Relaxed structures: Si3N4

One point defect at a time was put into Si3N4: N vacancy; Si vacancy. The perfect cell has 28 atoms. Its lattice was held, and the atoms relaxed.

A neutral Si vacancy in Si3N4 (I-43d), 28-atom cell, spin-polarized, relaxed in PBEsol (VASP):
{"group": "P-4", "cell": {"a": 6.457, "c": 6.457}, "sites": [["N", "4h", 0.0383, 0.2814, 0.091], ["N", "4h", 0.0391, 0.2109, 0.6562], ["N", "4h", 0.2243, 0.5212, 0.3987], ["N", "4h", 0.2575, 0.5235, 0.8428], ["Si", "1b", 0, 0, 0.5], ["Si", "2g", 0, 0.5, 0.2459], ["Si", "4h", 0.1195, 0.7444, 0.8716], ["Si", "4h", 0.2522, 0.3738, 0.627]]}
